Relaxed structures: Te3Se4

In Te3Se4, one Se atom in 20 (4-fold site) was replaced by Br or Sb. All runs used one cell of 35 atoms, in which the atoms and the lattice relaxed.

Te3Se4 (C2/m), relaxed in rVV10 (our DFT code):
{"group": "C2/m", "cell": {"a": 12.88, "b": 3.968, "c": 9.286, "beta": 112.97}, "sites": [["Se", "4i", 0.0839, 0, 0.4576], ["Se", "4i", 0.176, 0.5, 0.0806], ["Te", "2a", 0, 0, 0], ["Te", "4i", 0.207, 0.5, 0.6721]]}

Te3Se4 (C2/m), relaxed in r2SCAN+rVV10 (our DFT code):
{"group": "C2/m", "cell": {"a": 12.74, "b": 3.872, "c": 9.317, "beta": 113.86}, "sites": [["Se", "4i", 0.0813, 0, 0.4593], ["Se", "4i", 0.1762, 0.5, 0.0864], ["Te", "2a", 0, 0, 0], ["Te", "4i", 0.2078, 0.5, 0.6715]]}

Te3Se4 (C2/m), relaxed in HSE06+D3(BJ) (VASP):
{"group": "C2/m", "cell": {"a": 12.471, "b": 3.805, "c": 8.908, "beta": 113.36}, "sites": [["Se", "4i", 0.0799, 0, 0.4542], ["Se", "4i", 0.1763, 0.5, 0.0811], ["Te", "2a", 0, 0, 0], ["Te", "4i", 0.2061, 0.5, 0.672]]}

Br substituting for Se (4-fold site) in Te3Se4 (C2/m), 1 in 20, relaxed in r2SCAN+D3(BJ) (our DFT code):
35
Lattice="-3.1908 0 8.6706 6.3412 -9.9031 -0.3282 6.3412 9.9031 -0.3282" pbc="T T T"
Te 6.41 -5.75 -0.197
Te 6.41 1.789 -0.197
Se 8.246 -3.893 0.256
Se 8.246 -0.068 0.256
Se 8.228 3.904 0.272
Se 1.887 2.038 0.6
Se 2.02 -1.981 0.78
Te 8.955 -1.981 2.34
Te 9.102 1.978 2.535
Te 2.609 -3.907 2.578
Te 2.609 -0.054 2.578
Te 2.761 3.964 2.863
Se 6.071 5.942 3.508
Se 5.87 -5.885 3.649
Se 5.833 -1.981 3.612
Se 5.87 1.923 3.649
Se -0.27 0 3.836
Se 10.024 -0.016 4.019
Se 3.683 5.958 4.347
Se 3.475 -1.981 4.356
Se 3.525 -6.069 4.511
Se 3.525 2.107 4.511
Te 6.606 -4.071 5.31
Te 6.606 0.109 5.31
Te 6.936 4.012 5.455
Te 0.467 -1.981 5.612
Te 0.595 1.93 5.784
Br 7.599 -1.981 7.328
Se 7.509 2.034 7.385
Se 1.181 -3.946 7.621
Se 1.181 -0.016 7.621
Se 1.168 3.907 7.714
Te 3.227 -1.981 8.13
Te 3.174 -9.58 8.327
Te 3.174 5.618 8.327

Br substituting for Se (4-fold site) in Te3Se4 (C2/m), 1 in 20, relaxed in rVV10 (our DFT code):
35
Lattice="-3.1316 0 8.6451 6.4121 -10.1444 -0.2579 6.4121 10.1444 -0.2579" pbc="T T T"
Te 6.458 -9.849 -0.26
Te 6.458 5.791 -0.26
Te 6.467 -5.912 -0.134
Te 6.467 1.854 -0.134
Se 8.342 -3.987 0.295
Se 8.342 -0.071 0.295
Se 8.347 3.99 0.301
Se 1.934 2.097 0.558
Se 2.087 -2.029 0.74
Te 9.093 -2.029 2.447
Te 2.699 -4.003 2.61
Te 2.699 -0.054 2.61
Te 9.252 2.04 2.615
Te 2.84 4.047 2.873
Se 6.182 6.074 3.587
Se 6.037 -6.025 3.694
Se 6.025 -2.029 3.659
Se 6.037 1.968 3.694
Se -0.23 0.012 3.845
Se 10.116 -0.001 4.176
Se 3.563 -2.029 4.411
Se 3.704 6.088 4.434
Se 3.587 -6.19 4.557
Se 3.587 2.132 4.557
Te 6.758 -4.172 5.401
Te 6.758 0.115 5.401
Te 7.047 4.113 5.538
Te 0.496 -2.029 5.647
Te 0.635 1.973 5.796
Br 7.778 -2.029 7.466
Se 7.676 2.062 7.532
Se 1.235 -4.042 7.694
Se 1.235 -0.016 7.694
Se 1.264 4.025 7.79
Te 3.342 -2.029 8.169

Br substituting for Se (4-fold site) in Te3Se4 (C2/m), 1 in 20, relaxed in r2SCAN+rVV10 (our DFT code):
35
Lattice="-3.1635 0 8.6601 6.3259 -9.914 -0.3135 6.3259 9.914 -0.3135" pbc="T T T"
Te 6.385 -5.763 -0.179
Te 6.385 1.797 -0.179
Se 8.227 -3.898 0.268
Se 8.227 -0.067 0.268
Se 8.21 3.905 0.286
Se 1.884 2.043 0.599
Se 2.021 -1.983 0.784
Te 8.954 -1.983 2.362
Te 2.617 -3.917 2.587
Te 2.617 -0.048 2.587
Te 9.095 1.972 2.559
Te 2.769 3.976 2.872
Se 6.086 5.944 3.51
Se 5.831 -1.983 3.623
Se 5.869 -5.887 3.657
Se 5.869 1.922 3.657
Se -0.24 0.004 3.823
Se 10.01 -0.022 4.045
Se 3.461 -1.983 4.371
Se 3.684 5.971 4.359
Se 3.519 -6.08 4.526
Se 3.519 2.115 4.526
Te 6.596 -4.071 5.321
Te 6.596 0.105 5.321
Te 6.92 4.012 5.464
Te 0.482 -1.983 5.608
Te 0.595 1.936 5.778
Br 7.595 -1.983 7.344
Se 7.507 2.035 7.405
Se 1.186 -3.951 7.619
Se 1.186 -0.015 7.619
Se 1.181 3.913 7.719
Te 3.24 -1.983 8.148
Te 3.191 -9.597 8.326
Te 3.191 5.631 8.326

Br substituting for Se (4-fold site) in Te3Se4 (C2/m), 1 in 20, relaxed in HSE06+D3(BJ) (VASP):
35
Lattice="-3.0639 0 8.2837 6.1952 -9.7387 -0.2745 6.1952 9.7387 -0.2745" pbc="T T T"
Te 6.249 -5.692 -0.254
Te 6.249 1.796 -0.254
Te 6.249 -9.463 -0.237
Te 6.249 5.568 -0.237
Se 8.099 -3.844 0.26
Se 8.099 -0.051 0.26
Se 8.112 3.824 0.282
Se 1.917 2.019 0.556
Se 1.997 -1.948 0.681
Te 8.821 -1.948 2.34
Te 8.863 1.983 2.41
Te 2.604 -3.831 2.497
Te 2.604 -0.065 2.497
Te 2.668 3.861 2.685
Se 5.761 -1.948 3.443
Se 5.844 5.838 3.435
Se 5.769 -5.833 3.451
Se 5.769 1.937 3.451
Se -0.352 0.005 3.709
Se 9.741 -0.013 4.003
Se 3.473 -1.948 4.239
Se 3.49 -5.93 4.334
Se 3.49 2.035 4.334
Se 3.546 5.856 4.277
Te 6.527 -4.032 5.115
Te 6.527 0.137 5.115
Te 6.73 3.986 5.249
Te 0.482 -1.948 5.47
Te 0.535 1.857 5.524
Br 7.513 -1.948 7.055
Se 7.399 1.98 7.159
Se 1.167 -3.889 7.378
Se 1.167 -0.007 7.378
Se 1.203 3.863 7.434
Te 3.246 -1.948 7.89

Sb substituting for Se (4-fold site) in Te3Se4 (C2/m), 1 in 20, relaxed in r2SCAN+D3(BJ) (our DFT code):
35
Lattice="-3.2133 0 8.7999 6.4029 -9.7452 -0.3275 6.4029 9.7452 -0.3275" pbc="T T T"
Te 12.435 -0.01 -0.606
Te 6.033 5.857 -0.278
Te 6.361 -1.949 -0.11
Se 8.19 -3.888 0.332
Se 8.19 -0.01 0.332
Se 8.455 3.863 0.431
Se 1.918 -1.949 0.8
Se 2.052 1.984 0.759
Te 9.147 2.091 2.267
Te 2.706 -3.838 2.578
Te 2.706 -0.06 2.578
Te 2.744 3.757 2.595
Te 9.35 -1.949 2.68
Se 6.038 -5.984 3.518
Se 6.038 2.086 3.518
Se 6.099 5.868 3.685
Se 5.953 -1.949 3.751
Se -0.304 -0.021 4.013
Se 10.185 -0.068 4.231
Se 3.73 -5.942 4.354
Se 3.73 2.043 4.354
Se 3.592 -1.949 4.515
Se 3.782 5.915 4.558
Te 6.914 3.855 5.244
Te 6.957 -3.794 5.459
Te 6.957 -0.104 5.459
Te 0.511 1.992 5.571
Te 0.748 -1.949 5.876
Se 7.564 1.906 7.471
Se 1.247 -3.937 7.811
Sb 7.103 -1.949 7.805
Se 1.247 0.039 7.811
Se 1.161 3.941 7.798
Te 3.17 -5.776 8.325
Te 3.17 1.878 8.325

Sb substituting for Se (4-fold site) in Te3Se4 (C2/m), 1 in 20, relaxed in rVV10 (our DFT code):
35
Lattice="-3.1779 0 8.7987 6.4545 -9.9747 -0.2828 6.4545 9.9747 -0.2828" pbc="T T T"
Te 12.653 -0.013 -0.539
Te 6.198 5.998 -0.256
Te 6.407 -1.995 -0.065
Se 8.303 -3.98 0.369
Se 8.303 -0.01 0.369
Se 8.571 3.927 0.433
Se 2.02 -1.995 0.741
Se 2.116 2.058 0.716
Te 9.22 2.099 2.353
Te 2.765 -3.952 2.613
Te 2.765 -0.038 2.613
Te 2.766 3.886 2.636
Te 9.391 -1.995 2.684
Se 6.123 -6.105 3.564
Se 6.123 2.115 3.564
Se 6.162 6 3.719
Se 6.07 -1.995 3.753
Se -0.293 -0.015 4.002
Se 10.2 -0.068 4.324
Se 3.725 -6.06 4.438
Se 3.725 2.07 4.438
Se 3.62 -1.995 4.555
Se 3.746 6.052 4.607
Te 6.976 3.95 5.336
Te 7.056 -3.898 5.511
Te 7.056 -0.092 5.511
Te 0.521 2.035 5.619
Te 0.747 -1.995 5.886
Se 7.701 1.948 7.605
Se 1.278 -4.033 7.888
Sb 7.308 -1.995 7.904
Se 1.278 0.044 7.888
Se 1.246 4.037 7.888
Te 3.248 -5.945 8.364
Te 3.248 1.955 8.364

Sb substituting for Se (4-fold site) in Te3Se4 (C2/m), 1 in 20, relaxed in r2SCAN+rVV10 (our DFT code):
35
Lattice="-3.1975 0 8.7885 6.3954 -9.7483 -0.3183 6.3954 9.7483 -0.3183" pbc="T T T"
Te 12.414 -0.014 -0.584
Te 6.019 5.863 -0.266
Te 6.352 -1.95 -0.114
Se 8.184 -3.887 0.345
Se 8.184 -0.012 0.345
Se 8.452 3.858 0.438
Se 1.918 -1.95 0.798
Se 2.057 1.991 0.756
Te 9.151 2.084 2.282
Te 2.703 -3.843 2.581
Te 2.703 -0.057 2.581
Te 2.756 3.765 2.601
Te 9.348 -1.95 2.691
Se 6.043 -5.972 3.522
Se 6.043 2.073 3.522
Se 5.946 -1.95 3.745
Se 6.109 5.865 3.679
Se -0.286 -0.016 3.998
Se 10.184 -0.065 4.243
Se 3.729 -5.941 4.363
Se 3.729 2.042 4.363
Se 3.582 -1.95 4.524
Se 3.789 5.914 4.561
Te 6.919 3.856 5.255
Te 6.944 -3.8 5.454
Te 6.944 -0.099 5.454
Te 0.524 1.993 5.573
Te 0.748 -1.95 5.871
Se 7.559 1.906 7.48
Se 1.248 -3.941 7.803
Sb 7.102 -1.95 7.809
Se 1.248 0.042 7.803
Se 1.164 3.943 7.799
Te 3.183 -5.788 8.333
Te 3.183 1.888 8.333

Sb substituting for Se (4-fold site) in Te3Se4 (C2/m), 1 in 20, relaxed in HSE06+D3(BJ) (VASP):
35
Lattice="-3.1259 0 8.3708 6.2594 -9.5622 -0.3004 6.2594 9.5622 -0.3004" pbc="T T T"
Te 12.25 -0.008 -0.563
Te 5.991 5.746 -0.263
Te 6.231 -1.912 -0.192
Se 8.103 -3.821 0.3
Se 8.103 -0.004 0.3
Se 8.297 3.778 0.316
Se 2.038 1.96 0.617
Se 1.926 -1.912 0.658
Te 8.953 2.033 2.196
Te 2.662 -3.778 2.466
Te 9.054 -1.912 2.521
Te 2.662 -0.047 2.466
Te 2.693 3.704 2.497
Se 5.889 -5.848 3.33
Se 5.889 2.023 3.33
Se 5.807 -1.912 3.497
Se 5.904 5.769 3.467
Se -0.356 -0.032 3.767
Se 9.911 -0.047 4.097
Se 3.64 -5.787 4.241
Se 3.64 1.962 4.241
Se 3.516 -1.912 4.34
Se 3.651 5.784 4.397
Te 6.759 3.805 5.042
Te 6.793 -3.746 5.196
Te 6.793 -0.079 5.196
Te 0.5 1.933 5.343
Te 0.643 -1.912 5.58
Se 7.413 1.886 7.183
Se 1.199 -3.855 7.504
Sb 7.004 -1.912 7.506
Se 1.199 0.03 7.504
Se 1.154 3.851 7.483
Te 3.143 -5.708 7.964
Te 3.143 1.883 7.964
